Computed properties of BaZnS2 (P42/m)

BaZnS2 was derived from BaZnSe2 (P42/m) by replacing Se by S.

The geometry is from PBEsol (VASP, 520 eV cutoff) under symmetry constraints. Values from the hybrid HSE06 (VASP), the machine-learned potential MACE-MPA-0 and r2SCAN (GPAW) follow a separate relaxation.

Computing times, on virtual CPUs of a shared Intel Xeon server
Method | k-points | One run
PBEsol (VASP) | 4×4×5 | not given
r2SCAN (GPAW) | 4×4×5 | 8 min on 4 CPUs
MGGAC (VASP) | 4×4×5 | not given
DSH (VASP) | 2×2×3 | not given
HSE06 (VASP) | 3×3×3 | not given
MACE-MPA-0 | n/a | under 1 s on 1 CPU
One run is the wall time to compute the 8-atom cell from scratch, at fixed geometry with those k-points, plus any analysis of its bands, orbitals and charges, which differs between methods. One run of DSH (VASP) leaves out the run for its permittivity. Semilocal runs correct the energies, forces and stresses of HSE06 (VASP) for a coarse k-mesh, and a single run's time leaves them out.

The formation energy's elemental references include the S8 molecule. The HSE06 k-mesh is coarse, which can put its gap about 0.05 eV off.

Property | PBEsol | HSE06 | MACE-MPA-0 | r2SCAN
Band gap (eV) | 2.42 | 3.42 | n/a | 2.77
Formation energy (eV/atom) | −1.381 | −1.517 | −1.345 | −1.598
Volume per atom (Å³) | 30.58 | 32.01 | 33.31 | 32.08
Bulk modulus (GPa) | 31 | n/a | 24 | 30
Shear modulus (GPa) | 16 | n/a | 11 | 15
Debye temperature from elasticity (K) | 220 | n/a | 187 | 217

In PBEsol the gap is indirect; the valence edge is mainly S p; the conduction edge is mainly S s and Zn s. The hybrid DSH in the program VASP disagrees on the band gap, giving 4.30 eV.

At 0 K, PBEsol in the program GPAW finds no imaginary vibration at the zone centre, though MACE-MPA-0 finds a vibration that is very soft or unstable.

data_BaZnS2
_symmetry_space_group_name_H-M 'P42/m'
_symmetry_Int_Tables_number 84
_cell_length_a 6.894
_cell_length_b 6.894
_cell_length_c 5.146
_cell_angle_alpha 90
_cell_angle_beta 90
_cell_angle_gamma 90
loop_
_atom_site_label
_atom_site_fract_x
_atom_site_fract_y
_atom_site_fract_z
Zn1 0 0 0.25
S1 0.2547 0.1311 0
Ba1 0 0.5 0